Crystal record: TaNbO3 (Cm)

The starting structure is that of Nb2O3 (C2/m), with 1/2 of the Nb replaced by Ta in one ordered arrangement.

How was it computed?
Structure relaxed by PBEsol in the program VASP. Relaxed separately: the machine-learned potential PET-MAD-S 1.6.

Computing times, on virtual CPUs of a shared server
Method | k-points | One run
PBEsol (VASP) | 12×12×5 | 3 min on 4 CPUs
revTPSS (VASP) | 12×12×5 | 3.7 min on 8 CPUs
PET-MAD-S 1.6 | n/a | under 1 s on 1 CPU
One run is the wall time to compute the 10-atom cell from scratch, at fixed geometry with those k-points, plus any analysis of its bands, orbitals and charges, which differs between methods.

The density of states is a broadened average over interpolated bands, and can be 20% or more from the value at the Fermi level itself.

Where are the atoms?
{"space_group": "Cm (No. 8)", "abc_angstrom": [11.676, 2.819, 7.462], "angles": [90, 112.93, 90], "sites": [["O", "2a", 0.1381, 0, 0.5536], ["O", "2a", 0.8637, 0, 0.4472], ["O", "2a", 0.1905, 0, 0.1541], ["O", "2a", 0.8133, 0, 0.8476], ["O", "2a", 0.4719, 0, 0.2058], ["O", "2a", 0.5247, 0, 0.7945], ["Nb", "2a", 0.1625, 0, 0.8434], ["Nb", "2a", 0.6601, 0, 0.3573], ["Ta", "2a", 0.8357, 0, 0.1537], ["Ta", "2a", 0.3397, 0, 0.6428]]}

What is known of its stability?
At 0 K, PET-MAD-S 1.6 finds no imaginary vibration in a supercell of 80 atoms.

What does the calculation predict?
Property | PBEsol | PET-MAD-S 1.6
Formation energy (eV/atom) | −2.368 | n/a
Volume per atom (Å³) | 11.31 | 11.49
Bulk modulus (GPa) | n/a | 190
Density of states within 0.4 eV of E_F (states/eV per atom) | 0.23 | n/a

It has no band gap in PBEsol, and the states at the Fermi level are mainly Nb d and Ta d.